Relaxed structures: Ti5Co6Ni

One point defect at a time was put into Ti5Co6Ni: Co-on-Ti antisite (site 1 of 3); Co vacancy (next to 5 Co, 2 Ni and 6 Ti); Ti-on-Co antisite (next to 5 Co, 1 Ni and 7 Ti). The perfect cell has 24 atoms. Its lattice was held, and the atoms relaxed.

Ti5Co6Ni (C2/m), relaxed in r2SCAN:
{"group": "C2/m", "cell": {"a": 7.393, "b": 11.882, "c": 3.987, "beta": 122.64}, "sites": [["Co", "4i", 0.2186, 0, 0.7188], ["Co", "8j", 0.2342, 0.1686, 0.2342], ["Ni", "2d", 0, 0.5, 0.5], ["Ti", "2a", 0, 0, 0], ["Ti", "4g", 0, 0.3588, 0], ["Ti", "4h", 0, 0.1786, 0.5]]}

Ti5Co6Ni (C2/m), relaxed in PBEsol:
{"group": "C2/m", "cell": {"a": 7.342, "b": 11.834, "c": 3.974, "beta": 122.77}, "sites": [["Co", "4i", 0.2193, 0, 0.7194], ["Co", "8j", 0.2347, 0.1685, 0.2347], ["Ni", "2d", 0, 0.5, 0.5], ["Ti", "2a", 0, 0, 0], ["Ti", "4g", 0, 0.3583, 0], ["Ti", "4h", 0, 0.1784, 0.5]]}

A neutral Co-on-Ti antisite (site 1 of 3) in Ti5Co6Ni (C2/m), 24-atom cell, spin-polarized, relaxed in r2SCAN:
{"group": "C2/m", "cell": {"a": 7.393, "b": 11.882, "c": 7.393, "beta": 114.72}, "sites": [["Co", "2a", 0, 0, 0], ["Co", "4i", 0.1272, 0, 0.3505], ["Co", "4i", 0.1498, 0.5, 0.8724], ["Co", "8j", 0.1167, 0.3306, 0.3818], ["Co", "8j", 0.1209, 0.1637, 0.8801], ["Ni", "4i", 0.2412, 0.5, 0.2568], ["Ti", "2d", 0, 0.5, 0.5], ["Ti", "4g", 0, 0.353, 0], ["Ti", "4h", 0, 0.1474, 0.5], ["Ti", "8j", 0.247, 0.1738, 0.2462]]}

A neutral Co-on-Ti antisite (site 1 of 3) in Ti5Co6Ni (C2/m), 24-atom cell, spin-polarized, relaxed in PBEsol:
{"group": "C2/m", "cell": {"a": 7.342, "b": 11.834, "c": 7.342, "beta": 114.47}, "sites": [["Co", "2a", 0, 0, 0], ["Co", "4i", 0.125, 0, 0.3597], ["Co", "4i", 0.1436, 0.5, 0.8722], ["Co", "8j", 0.1129, 0.3304, 0.3823], ["Co", "8j", 0.134, 0.166, 0.8698], ["Ni", "4i", 0.2415, 0.5, 0.2567], ["Ti", "2d", 0, 0.5, 0.5], ["Ti", "4g", 0, 0.3561, 0], ["Ti", "4h", 0, 0.1511, 0.5], ["Ti", "8j", 0.2271, 0.1672, 0.2302]]}

A neutral Co vacancy (next to 5 Co, 2 Ni and 6 Ti) in Ti5Co6Ni (C2/m), 24-atom cell, relaxed in r2SCAN:
23
Lattice="1.9936 -3.1127 -5.9411 -1.9936 3.1127 -5.9411 3.9873 6.2255 0" pbc="T T T"
Ti 2.019 3.111 -10.165
Co -0.01 1.496 -9.947
Co 3.95 4.8 -9.776
Ti -0.015 3.12 -8.076
Co 2.036 1.652 -8.017
Ti 4.002 3.152 -8.017
Co 2.003 4.575 -7.856
Ti -0.017 0.117 -7.532
Ni 2.02 0.045 -5.941
Co 3.979 1.726 -5.941
Ti 1.848 2.869 -5.941
Co -0.022 4.451 -5.941
Co 4.002 4.497 -5.941
Ni 1.963 6.271 -5.941
Ti 2.135 9.056 -5.941
Ti -0.017 0.117 -4.35
Co 2.003 4.575 -4.026
Co 2.036 1.652 -3.865
Ti 4.002 3.152 -3.865
Ti -0.015 3.12 -3.806
Co 3.95 4.8 -2.106
Co -0.01 1.496 -1.935
Ti 2.019 3.111 -1.717

A neutral Co vacancy (next to 5 Co, 2 Ni and 6 Ti) in Ti5Co6Ni (C2/m), 24-atom cell, relaxed in PBEsol:
23
Lattice="1.9868 -3.0868 -5.9171 -1.9868 3.0868 -5.9171 3.9737 6.1737 0" pbc="T T T"
Ti 2.014 3.084 -10.124
Co -0.012 1.487 -9.916
Co 3.94 4.754 -9.729
Co 2.026 1.631 -7.987
Ti -0.015 3.096 -8.047
Ti 3.989 3.123 -7.978
Co 1.998 4.539 -7.821
Ti -0.018 0.124 -7.501
Ni 2.015 0.049 -5.917
Co 3.964 1.718 -5.917
Ti 1.833 2.83 -5.917
Co -0.023 4.422 -5.917
Co 3.987 4.467 -5.917
Ni 1.953 6.223 -5.917
Ti 2.134 8.964 -5.917
Ti -0.018 0.124 -4.333
Co 1.998 4.539 -4.013
Ti 3.989 3.123 -3.856
Co 2.026 1.631 -3.847
Ti -0.015 3.096 -3.787
Co 3.94 4.754 -2.105
Co -0.012 1.487 -1.918
Ti 2.014 3.084 -1.711

A neutral Ti-on-Co antisite (next to 5 Co, 1 Ni and 7 Ti) in Ti5Co6Ni (C2/m), 24-atom cell, spin-polarized, relaxed in r2SCAN:
24
Lattice="1.9936 -3.1127 -5.9411 -1.9936 3.1127 -5.9411 3.9873 6.2255 0" pbc="T T T"
Ti 1.861 3.152 -10.111
Co -0.002 1.454 -9.854
Co 3.99 4.658 -9.916
Co 2.003 1.595 -7.98
Ti 0.001 3.107 -7.976
Ti 3.986 3.152 -7.995
Co 1.984 4.611 -7.847
Ti 0.019 -0.012 -7.661
Co -0.089 1.711 -5.951
Ti 1.998 2.861 -5.968
Ni 1.995 6.322 -6.015
Ti 1.987 -3.036 -5.934
Ni 1.989 -0.004 -5.938
Co 4.077 1.713 -5.933
Co 0.027 4.495 -5.926
Co 3.95 4.49 -5.922
Ti 0.138 0.042 -4.182
Ti 1.996 4.739 -4.172
Co 1.998 1.672 -3.875
Ti -0.032 3.078 -3.871
Ti 4.02 3.076 -3.833
Co 0.009 1.498 -1.992
Co 3.978 4.775 -2.011
Ti 1.975 3.106 -1.723

A neutral Ti-on-Co antisite (next to 5 Co, 1 Ni and 7 Ti) in Ti5Co6Ni (C2/m), 24-atom cell, spin-polarized, relaxed in PBEsol:
24
Lattice="1.9868 -3.0868 -5.9171 -1.9868 3.0868 -5.9171 3.9737 6.1737 0" pbc="T T T"
Ti 1.827 3.125 -10.118
Co 3.964 4.627 -9.862
Co -0.002 1.42 -9.788
Co 2.003 1.591 -7.971
Ti 0.002 3.08 -7.967
Ti 3.973 3.132 -7.978
Co 1.978 4.508 -7.807
Ti 3.977 6.158 -7.588
Ni 1.985 6.226 -6.027
Ti 1.977 -2.985 -5.906
Ni 1.982 0.004 -5.937
Co -0.114 1.722 -5.941
Co 4.079 1.721 -5.911
Ti 1.988 2.786 -5.938
Co 0.04 4.447 -5.898
Co 3.919 4.442 -5.887
Ti 0.164 0.048 -4.2
Ti 1.993 4.706 -4.157
Co 2.009 1.716 -3.824
Ti -0.043 3.042 -3.825
Ti 4.024 3.049 -3.771
Co 0.01 1.47 -1.986
Co 3.96 4.781 -2.03
Ti 1.99 3.095 -1.693
